Monoclinic Mg4Zr4CuPd7 from first principles

This crystal was derived from MgZrPd2 (P63/mmc) by replacing 12.5% of the Pd by Pt in an ordered pattern, then replacing Pt by Cu.

Method
The geometry is from r2SCAN (our DFT code, 500 eV cutoff) under symmetry constraints. Values from the hybrid HSE06 (our DFT code) and the machine-learned potential SevenNet-0 follow a separate relaxation.

Computing times, on virtual CPUs of a shared AMD EPYC server
Method | k-points | One run
r2SCAN (our DFT code) | 8×5×8 | 3.7 min on 4 CPUs
r2SCAN (VASP) | 8×5×8 | not given
r2SCAN (our DFT code, second run) | 8×5×8 | 4.9 min on 6 CPUs
HSE06 (our DFT code) | 8×5×8 | 3.3 min on 16 CPUs
SevenNet-0 | n/a | under 1 s on 1 CPU
One run is the wall time to compute the 16-atom cell from scratch, at fixed geometry with those k-points, plus any analysis of its bands, orbitals and charges, which differs between methods.

HSE06 tends to make a metal's bands too wide and its moments too large, so a GGA is often nearer to measurement. The density of states is a broadened average over interpolated bands, and can be 20% or more from the value at the Fermi level itself.

Structure
The crystal is monoclinic (Cm). Its primitive cell in POSCAR format:
Mg4Zr4CuPd7
1.0
-4.3988 0 0
0 7.6242 0.0009
2.1994 -3.8131 -8.4551
Mg Zr Cu Pd
4 4 1 7
Direct
0.0027 0.0012 0.0054
0.4978 0.4993 0.9956
0.7524 0.7536 0.5049
0.2459 0.2445 0.4918
0.8725 0.2058 0.745
0.3765 0.7101 0.7529
0.1248 0.7837 0.2495
0.6246 0.2991 0.2492
0.7074 0.0408 0.4148
0.2066 0.5407 0.4133
0.2909 0.9625 0.5817
0.7924 0.4535 0.5848
0.4548 0.1184 0.9096
0.9554 0.6249 0.9108
0.5524 0.8849 0.1048
0.0429 0.3769 0.0859

Properties
Property | r2SCAN | HSE06 | SevenNet-0
Formation energy (eV/atom) | −0.599 | −0.687 | −0.586
Volume per atom (Å³) | 17.72 | 17.73 | 18.20
Bulk modulus (GPa) | n/a | n/a | 116
Density of states within 0.4 eV of E_F (states/eV per atom) | 0.62 | 0.54 | n/a

It has no band gap in r2SCAN. It has none in HSE06 either. The force field EAM has no result, as it relaxes the crystal to another structure.

Stability
At 0 K, SevenNet-0 finds no imaginary vibration in a supercell of 32 atoms.